Monoclinic Ta2Nb3N5 from first principles

The starting structure is that of NbN (Fm-3m), with 2/5 of the Nb replaced by Ta in one ordered arrangement.

Method
Our DFT code relaxed the cell in r2SCAN, with our DFT code's soft PAW datasets, plane waves to 500 eV, Gaussian smearing of 0.1 eV. A copy was also relaxed with PBEsol (our DFT code) and the machine-learned potential SevenNet-l3i5.

Computing times, on virtual CPUs of a shared Intel Xeon (Granite Rapids) server
Method | k-points | One run
r2SCAN (our DFT code) | 10×10×10 | 4.7 min on 2 CPUs
r2SCAN (VASP) | 10×10×10 | not given
PBEsol (our DFT code) | 10×10×10 | 4.1 min on 2 CPUs
r2SCAN+SOC (our DFT code) | 10×10×10 | 9 min on 4 CPUs
SevenNet-l3i5 | n/a | 1.1 s on 1 CPU
One run is the wall time to compute the 10-atom cell from scratch, at fixed geometry with those k-points, plus any analysis of its bands, orbitals and charges, which differs between methods.

A machine-learned potential finds that this structure, once disturbed, distorts and gains at least 48 meV per atom. The density of states is a broadened average over interpolated bands, and can be 20% or more from the value at the Fermi level itself. The k-mesh alone can make changes of about 3% in the density of states, so its trend here is hardly resolved.

Properties
Method | Formation energy (eV/atom) | Volume per atom (Å³) | Bulk modulus (GPa) | Density of states at E_F (states/eV per atom)
r2SCAN | −1.111 | 10.77 | n/a | 0.34
PBEsol | −1.149 | 10.54 | n/a | 0.38
SevenNet-l3i5 | −0.932 | 11.02 | 277 | n/a

It has no band gap in r2SCAN, and the states at the Fermi level are mainly Nb d and Ta d.

Stability
At 0 K, SevenNet-l3i5 finds a vibration that is very soft or unstable.

Structure
data_Ta2Nb3N5
_symmetry_space_group_name_H-M 'C2/m'
_symmetry_Int_Tables_number 12
_cell_length_a 10.425
_cell_length_b 3.064
_cell_length_c 7.67
_cell_angle_alpha 90
_cell_angle_beta 118.48
_cell_angle_gamma 90
loop_
_atom_site_label
_atom_site_fract_x
_atom_site_fract_y
_atom_site_fract_z
N1 0.2849 0 0.1957
N2 0.1193 0 0.4292
N3 0 0.5 0
Nb1 0 0.5 0.5
Nb2 0.0901 0 0.8734
Ta1 0.6773 0 0.2838